Cubic Pd5Ni3Cu2C2 from first principles

The starting structure is that of Pd5Cu5B2 (F-43m), with the Cu on one of its sites replaced by Ni, and B replaced by C.

VASP relaxed the atoms and the lattice in PBE, with PBE PAW potentials (C, Ni_pv, Cu, Pd), a 520 eV cutoff, Gaussian smearing of 0.1 eV and 5×5×5 k-points along the computed cell's own vectors. The spins are collinear and spin–orbit coupling is left out, so no moment has an orbital part. An atom's moment is the part within a sphere round it, so the atoms' moments needn't add up to the cell's. In a test, such moments on V to Ni lay typically 0.2 to 0.4 μB from measured ordered moments. In a test, a search of spin orders like the one below ended with antiparallel spins for three in four known antiferromagnets, and with parallel ones for seven in eight ferromagnets.

Computing times, on virtual CPUs of a shared Intel Xeon server
Method | k-points | Work | Runs | Total CPU time
PBE (VASP) | 5×5×5 | 1 cell of 24 atoms, relaxed | 4 | 7.9 h
A total includes any relaxation, mostly from another method's geometry, and further runs for band edges, spin states, other properties or references, whose cells and meshes can differ.

The PBE formation energy is against the pure elements, each relaxed by the same method, and has no fitted corrections. In a test on known compounds, such values lay typically 0.05 eV per atom from measured enthalpies, and over 0.18 in one case of ten.

The crystal is cubic, F-43m (No. 216), with a = 10.506 Å. These and the sites are of the conventional cell, and the computed one has 24 atoms.

Element | Site | Position | Spin moment in PBE (μB)
C | 16e | 0.1154, 0.1154, 0.6154 | −0.01
Ni | 24f | 0, 0, 0.1680 | 0.60
Cu | 16e | 0.1666, 0.1666, 0.1666 | 0.00
Pd | 24g | 0.0557, 1/4, 3/4 | 0.02
Pd | 16e | 0.0938, 0.0938, 0.4062 | −0.02

Property | Method and value
Net spin moment of the 24-atom cell | PBE gives 3.47 μB
Formation energy | PBE gives 0.284 eV/atom
Volume | PBE gives 12.08 Å³ per atom

In PBE the state given has parallel spins, and no gap or one of under 0.1 eV. Its spins started with sizes of 1.5 μB on Ni. The crystal was first relaxed from a start with parallel spins, and two other patterns of signs were then tried at that geometry. The first state is the one given. The nearest other had no atom with a moment of 0.1 μB or more, with a net moment of 0.00 μB for this cell, and lay 14 meV per atom of Ni above it. An order that wasn't tried may lie lower. The relaxation kept the symmetry of the atoms and their starting spins. Any distortions of under 0.02 Å were then averaged out.

As the formation energy is positive, the crystal is unstable against its elements in this method.